Monoclinic Gd2Ni5B4 from first principles

The starting structure is that of Nd2Ni5B4 (C2/m), with Nd replaced by Gd.

Method
VASP relaxed the atoms and the lattice in PBE+U, with PBE PAW potentials (B, Ni_pv, Gd), a 520 eV cutoff, Gaussian smearing of 0.1 eV, U = 6 eV on Gd f and 6×6×5 k-points along the computed cell's own vectors. The spins are collinear and spin–orbit coupling is left out, so no moment has an orbital part. An atom's moment is the part within a sphere round it, so the atoms' moments needn't add up to the cell's. In a test, a search of spin orders like the one below ended with antiparallel spins for three in four known antiferromagnets, and with parallel ones for seven in eight ferromagnets.

Computing times, on virtual CPUs of a shared server
Method | k-points | Work | Runs | Total CPU time
PBE+U (VASP) | 6×6×5 | 1 cell of 11 atoms, relaxed | 8 | 4.5 h
A total includes any relaxation, mostly from another method's geometry, and further runs for band edges, spin states, other properties or references, whose cells and meshes can differ.

The PBE+U formation energy is against the pure elements, each relaxed by the same method, and has no fitted corrections. In a test on known compounds, such values lay typically 0.05 eV per atom from measured enthalpies, and over 0.18 in one case of ten. It doesn't show whether the crystal is stable against other compounds.

Structure
The crystal is monoclinic, C2/m (No. 12), with a = 9.781 Å, b = 5.038 Å, c = 6.732 Å, β = 126.4°. These and the sites are of the conventional cell, and the computed one has 11 atoms.

Element | Site | Position | Spin moment in PBE+U (μB)
B | 4i | 0.6012, 0, 0.1452 | −0.01
B | 4i | 0.7780, 0, 0.1586 | −0.01
Ni | 8j | 0.4268, 0.2482, 0.1298 | −0.03
Ni | 2c | 0, 0, 1/2 | −0.04
Gd | 4i | 0.2755, 0, 0.3503 | 6.91

Results
Property | Method and value
Net spin moment of the 11-atom cell | PBE+U gives 14.28 μB
Formation energy | PBE+U gives −0.485 eV/atom
Volume | PBE+U gives 12.13 Å³ per atom

In PBE+U the state given has parallel spins, and no gap or one of under 0.1 eV. Its spins started with sizes of 1.5 μB on Ni and 7 μB on Gd. The crystal was first relaxed from a start with the spin of Gd opposed to those of the 3d metals, and two other patterns of signs were then tried at that geometry. The first state is the one given. The nearest other had antiparallel spins that cancel, and lay 8 meV per atom of Gd above it. So small a difference leaves the true order open. The relaxation kept the symmetry of the atoms and their starting spins. Any distortions of under 0.02 Å were then averaged out.